Relaxed structures: C6H15Cl3CuN2O

Hydrostatic pressure was applied to C6H15Cl3CuN2O. The atoms and the lattice relaxed at each pressure.

C6H15Cl3CuN2O (Pna21), spin-polarized, relaxed in rVV10:
{"group": "Pna2_1", "cell": {"a": 15.9, "b": 7.593, "c": 8.934}, "sites": [["C", "4a", 0.1091, 0.9081, 0.7739], ["C", "4a", 0.1319, 0.8233, 0.5106], ["C", "4a", 0.1655, 0.6136, 0.713], ["C", "4a", 0.2027, 0.9583, 0.7962], ["C", "4a", 0.2168, 0.9202, 0.5268], ["C", "4a", 0.2439, 0.181, 0.1932], ["Cl", "4a", 0.0745, 0.2766, 0.9775], ["Cl", "4a", 0.0879, 0.3055, 0.4166], ["Cl", "4a", 0.1646, 0.7596, 0.1424], ["Cu", "4a", 0.1228, 0.471, 0.187], ["H", "4a", 0.0157, 0.3855, 0.789], ["H", "4a", 0.0159, 0.3808, 0.6077], ["H", "4a", 0.0457, 0.7064, 0.6565], ["H", "4a", 0.0717, 0.0157, 0.7266], ["H", "4a", 0.0802, 0.8636, 0.8786], ["H", "4a", 0.0823, 0.9106, 0.469], ["H", "4a", 0.1358, 0.7083, 0.4372], ["H", "4a", 0.1496, 0.5837, 0.8296], ["H", "4a", 0.1536, 0.4976, 0.6433], ["H", "4a", 0.2051, 0.1477, 0.2899], ["H", "4a", 0.2085, 0.0633, 0.5221], ["H", "4a", 0.2104, 0.1014, 0.7909], ["H", "4a", 0.2136, 0.1254, 0.094], ["H", "4a", 0.2259, 0.9088, 0.9037], ["H", "4a", 0.2398, 0.3785, 0.9384], ["N", "4a", 0.1062, 0.7579, 0.6633], ["N", "4a", 0.244, 0.3775, 0.1753], ["O", "4a", 0.0021, 0.5498, 0.1967]]}

C6H15Cl3CuN2O (Pna21), spin-polarized, relaxed in r2SCAN+D3(BJ):
{"group": "Pna2_1", "cell": {"a": 15.794, "b": 7.579, "c": 8.888}, "sites": [["C", "4a", 0.1114, 0.9111, 0.7707], ["C", "4a", 0.1341, 0.8177, 0.5111], ["C", "4a", 0.1664, 0.6168, 0.718], ["C", "4a", 0.2054, 0.9549, 0.7956], ["C", "4a", 0.2178, 0.9184, 0.5272], ["C", "4a", 0.2431, 0.18, 0.1909], ["Cl", "4a", 0.0743, 0.2792, 0.9793], ["Cl", "4a", 0.0896, 0.3125, 0.4158], ["Cl", "4a", 0.1626, 0.7524, 0.1412], ["Cu", "4a", 0.1217, 0.4665, 0.1853], ["H", "4a", 0.0152, 0.3909, 0.7885], ["H", "4a", 0.0162, 0.3861, 0.6088], ["H", "4a", 0.0473, 0.708, 0.6586], ["H", "4a", 0.0764, 0.019, 0.7189], ["H", "4a", 0.0807, 0.8728, 0.8751], ["H", "4a", 0.0842, 0.9006, 0.4653], ["H", "4a", 0.1397, 0.7001, 0.4419], ["H", "4a", 0.152, 0.5958, 0.8365], ["H", "4a", 0.1531, 0.4974, 0.6546], ["H", "4a", 0.202, 0.1439, 0.2837], ["H", "4a", 0.208, 0.0603, 0.5242], ["H", "4a", 0.2149, 0.0968, 0.7936], ["H", "4a", 0.2162, 0.1245, 0.0889], ["H", "4a", 0.2275, 0.901, 0.902], ["H", "4a", 0.2389, 0.3804, 0.9378], ["N", "4a", 0.1077, 0.7585, 0.6643], ["N", "4a", 0.2421, 0.3752, 0.1741], ["O", "4a", 0.002, 0.5454, 0.1967]]}

C6H15Cl3CuN2O (Pna21), at 0.5 GPa, spin-polarized, relaxed in rVV10:
{"group": "Pna2_1", "cell": {"a": 15.838, "b": 7.461, "c": 8.9}, "sites": [["C", "4a", 0.1083, 0.9124, 0.7722], ["C", "4a", 0.132, 0.8221, 0.5093], ["C", "4a", 0.1649, 0.6118, 0.715], ["C", "4a", 0.2022, 0.9638, 0.7948], ["C", "4a", 0.2173, 0.9205, 0.5254], ["C", "4a", 0.2441, 0.1797, 0.195], ["Cl", "4a", 0.0743, 0.2733, 0.9801], ["Cl", "4a", 0.087, 0.3029, 0.4169], ["Cl", "4a", 0.164, 0.7662, 0.1418], ["Cu", "4a", 0.1226, 0.4732, 0.1874], ["H", "4a", 0.0159, 0.3812, 0.791], ["H", "4a", 0.0162, 0.3756, 0.6087], ["H", "4a", 0.045, 0.7058, 0.6561], ["H", "4a", 0.0709, 0.021, 0.723], ["H", "4a", 0.079, 0.8688, 0.8775], ["H", "4a", 0.0826, 0.9108, 0.4663], ["H", "4a", 0.1359, 0.7038, 0.4371], ["H", "4a", 0.1487, 0.5834, 0.8323], ["H", "4a", 0.1532, 0.4927, 0.6463], ["H", "4a", 0.2052, 0.1469, 0.2922], ["H", "4a", 0.209, 0.0659, 0.5191], ["H", "4a", 0.2101, 0.1091, 0.7878], ["H", "4a", 0.2136, 0.1219, 0.0961], ["H", "4a", 0.2251, 0.9152, 0.9036], ["H", "4a", 0.2389, 0.3765, 0.9377], ["N", "4a", 0.1057, 0.7579, 0.6629], ["N", "4a", 0.244, 0.3793, 0.1752], ["O", "4a", 0.002, 0.5537, 0.198]]}

C6H15Cl3CuN2O (Pna21), at 0.5 GPa, spin-polarized, relaxed in r2SCAN+D3(BJ):
{"group": "Pna2_1", "cell": {"a": 15.717, "b": 7.456, "c": 8.84}, "sites": [["C", "4a", 0.11, 0.9162, 0.7689], ["C", "4a", 0.134, 0.8177, 0.5094], ["C", "4a", 0.1654, 0.6164, 0.7199], ["C", "4a", 0.2043, 0.9609, 0.7948], ["C", "4a", 0.2179, 0.9204, 0.5258], ["C", "4a", 0.2437, 0.18, 0.1924], ["Cl", "4a", 0.0744, 0.2763, 0.9817], ["Cl", "4a", 0.0891, 0.3102, 0.4168], ["Cl", "4a", 0.1621, 0.7594, 0.1404], ["Cu", "4a", 0.1218, 0.4696, 0.1863], ["H", "4a", 0.0155, 0.3868, 0.7912], ["H", "4a", 0.0165, 0.3811, 0.6101], ["H", "4a", 0.046, 0.7087, 0.6573], ["H", "4a", 0.0751, 0.025, 0.7151], ["H", "4a", 0.0786, 0.8787, 0.8738], ["H", "4a", 0.0841, 0.9012, 0.4616], ["H", "4a", 0.14, 0.697, 0.4414], ["H", "4a", 0.1506, 0.5972, 0.8391], ["H", "4a", 0.1523, 0.494, 0.6575], ["H", "4a", 0.2025, 0.1438, 0.2858], ["H", "4a", 0.2078, 0.0646, 0.5218], ["H", "4a", 0.2139, 0.1051, 0.7915], ["H", "4a", 0.2167, 0.1226, 0.0903], ["H", "4a", 0.226, 0.9075, 0.9026], ["H", "4a", 0.2382, 0.381, 0.9367], ["N", "4a", 0.1068, 0.7596, 0.6636], ["N", "4a", 0.2425, 0.3782, 0.1743], ["O", "4a", 0.002, 0.5492, 0.1985]]}

C6H15Cl3CuN2O (Pna21), at 1 GPa, spin-polarized, relaxed in rVV10:
{"group": "Pna2_1", "cell": {"a": 15.786, "b": 7.394, "c": 8.837}, "sites": [["C", "4a", 0.1079, 0.9127, 0.7726], ["C", "4a", 0.1316, 0.8194, 0.5085], ["C", "4a", 0.1649, 0.6092, 0.7167], ["C", "4a", 0.2021, 0.964, 0.7954], ["C", "4a", 0.2167, 0.9201, 0.5241], ["C", "4a", 0.2441, 0.1776, 0.1944], ["Cl", "4a", 0.0747, 0.2706, 0.9806], ["Cl", "4a", 0.0862, 0.2996, 0.4166], ["Cl", "4a", 0.1643, 0.7682, 0.1414], ["Cu", "4a", 0.1227, 0.4735, 0.1869], ["H", "4a", 0.0159, 0.3788, 0.792], ["H", "4a", 0.0162, 0.3727, 0.6082], ["H", "4a", 0.0444, 0.7031, 0.6572], ["H", "4a", 0.0705, 0.0219, 0.722], ["H", "4a", 0.0783, 0.8699, 0.8787], ["H", "4a", 0.0818, 0.9076, 0.4642], ["H", "4a", 0.1361, 0.6992, 0.4368], ["H", "4a", 0.149, 0.5824, 0.8353], ["H", "4a", 0.1529, 0.4881, 0.6488], ["H", "4a", 0.2042, 0.1438, 0.2911], ["H", "4a", 0.2079, 0.0667, 0.518], ["H", "4a", 0.2101, 0.1107, 0.7886], ["H", "4a", 0.2144, 0.1196, 0.0939], ["H", "4a", 0.2251, 0.9144, 0.9048], ["H", "4a", 0.2394, 0.3763, 0.9355], ["N", "4a", 0.1053, 0.7559, 0.6635], ["N", "4a", 0.2442, 0.3789, 0.1747], ["O", "4a", 0.0021, 0.5559, 0.1981]]}

C6H15Cl3CuN2O (Pna21), at 1 GPa, spin-polarized, relaxed in r2SCAN+D3(BJ):
{"group": "Pna2_1", "cell": {"a": 15.649, "b": 7.36, "c": 8.797}, "sites": [["C", "4a", 0.1089, 0.9193, 0.7679], ["C", "4a", 0.1338, 0.8172, 0.5082], ["C", "4a", 0.1648, 0.6155, 0.7212], ["C", "4a", 0.2035, 0.9649, 0.7944], ["C", "4a", 0.2179, 0.9216, 0.5247], ["C", "4a", 0.244, 0.1796, 0.1933], ["Cl", "4a", 0.0743, 0.274, 0.9835], ["Cl", "4a", 0.0885, 0.308, 0.4173], ["Cl", "4a", 0.1618, 0.7646, 0.1398], ["Cu", "4a", 0.1219, 0.4719, 0.1871], ["H", "4a", 0.0158, 0.3835, 0.7932], ["H", "4a", 0.0167, 0.377, 0.611], ["H", "4a", 0.045, 0.7084, 0.6565], ["H", "4a", 0.0739, 0.0288, 0.7127], ["H", "4a", 0.0771, 0.8822, 0.8732], ["H", "4a", 0.0839, 0.9012, 0.4591], ["H", "4a", 0.1402, 0.6942, 0.4408], ["H", "4a", 0.1497, 0.5975, 0.841], ["H", "4a", 0.1518, 0.4907, 0.6595], ["H", "4a", 0.2025, 0.143, 0.2869], ["H", "4a", 0.2076, 0.0675, 0.52], ["H", "4a", 0.2132, 0.1109, 0.7901], ["H", "4a", 0.217, 0.121, 0.0909], ["H", "4a", 0.225, 0.9118, 0.9033], ["H", "4a", 0.2378, 0.3812, 0.9358], ["N", "4a", 0.1061, 0.7598, 0.6631], ["N", "4a", 0.2428, 0.38, 0.1743], ["O", "4a", 0.002, 0.5525, 0.1998]]}

C6H15Cl3CuN2O (Pna21), at 1.5 GPa, spin-polarized, relaxed in rVV10:
{"group": "Pna2_1", "cell": {"a": 15.713, "b": 7.299, "c": 8.817}, "sites": [["C", "4a", 0.1056, 0.9225, 0.7661], ["C", "4a", 0.1336, 0.8193, 0.5049], ["C", "4a", 0.1632, 0.6135, 0.7198], ["C", "4a", 0.1999, 0.9755, 0.7921], ["C", "4a", 0.2187, 0.9221, 0.5229], ["C", "4a", 0.2452, 0.1814, 0.1999], ["Cl", "4a", 0.0737, 0.2675, 0.9862], ["Cl", "4a", 0.0863, 0.3001, 0.4204], ["Cl", "4a", 0.1618, 0.7742, 0.1368], ["Cu", "4a", 0.1224, 0.4773, 0.1913], ["H", "4a", 0.0165, 0.3685, 0.6136], ["H", "4a", 0.0166, 0.376, 0.7979], ["H", "4a", 0.0432, 0.7084, 0.6512], ["H", "4a", 0.0688, 0.0313, 0.7112], ["H", "4a", 0.0744, 0.8821, 0.8718], ["H", "4a", 0.0844, 0.9069, 0.4557], ["H", "4a", 0.1394, 0.6949, 0.4367], ["H", "4a", 0.1456, 0.5908, 0.8386], ["H", "4a", 0.1521, 0.4886, 0.6542], ["H", "4a", 0.2064, 0.1498, 0.2988], ["H", "4a", 0.2083, 0.1236, 0.7813], ["H", "4a", 0.2096, 0.0703, 0.5145], ["H", "4a", 0.2141, 0.1196, 0.1017], ["H", "4a", 0.2212, 0.9298, 0.9041], ["H", "4a", 0.2358, 0.3765, 0.937], ["N", "4a", 0.1046, 0.7604, 0.6602], ["N", "4a", 0.2444, 0.3844, 0.1763], ["O", "4a", 0.0016, 0.5586, 0.2035]]}

C6H15Cl3CuN2O (Pna21), at 1.5 GPa, spin-polarized, relaxed in r2SCAN+D3(BJ):
{"group": "Pna2_1", "cell": {"a": 15.58, "b": 7.28, "c": 8.759}, "sites": [["C", "4a", 0.1073, 0.9242, 0.7658], ["C", "4a", 0.1338, 0.8178, 0.5065], ["C", "4a", 0.1636, 0.6167, 0.7226], ["C", "4a", 0.2021, 0.971, 0.7935], ["C", "4a", 0.218, 0.9238, 0.5237], ["C", "4a", 0.2448, 0.181, 0.1953], ["Cl", "4a", 0.0744, 0.2721, 0.9861], ["Cl", "4a", 0.0883, 0.3073, 0.4184], ["Cl", "4a", 0.1611, 0.7698, 0.1377], ["Cu", "4a", 0.122, 0.4748, 0.1887], ["H", "4a", 0.0163, 0.3809, 0.7962], ["H", "4a", 0.0169, 0.3732, 0.613], ["H", "4a", 0.0436, 0.7102, 0.6544], ["H", "4a", 0.0723, 0.034, 0.7088], ["H", "4a", 0.0748, 0.8878, 0.8714], ["H", "4a", 0.0839, 0.9021, 0.4554], ["H", "4a", 0.1406, 0.6925, 0.4402], ["H", "4a", 0.1479, 0.6004, 0.843], ["H", "4a", 0.1509, 0.4897, 0.6617], ["H", "4a", 0.2033, 0.1448, 0.2897], ["H", "4a", 0.2076, 0.0711, 0.518], ["H", "4a", 0.2119, 0.1185, 0.7875], ["H", "4a", 0.2174, 0.121, 0.093], ["H", "4a", 0.2231, 0.9192, 0.9038], ["H", "4a", 0.2369, 0.3823, 0.9355], ["N", "4a", 0.105, 0.7618, 0.662], ["N", "4a", 0.2434, 0.3833, 0.1749], ["O", "4a", 0.0019, 0.5554, 0.202]]}
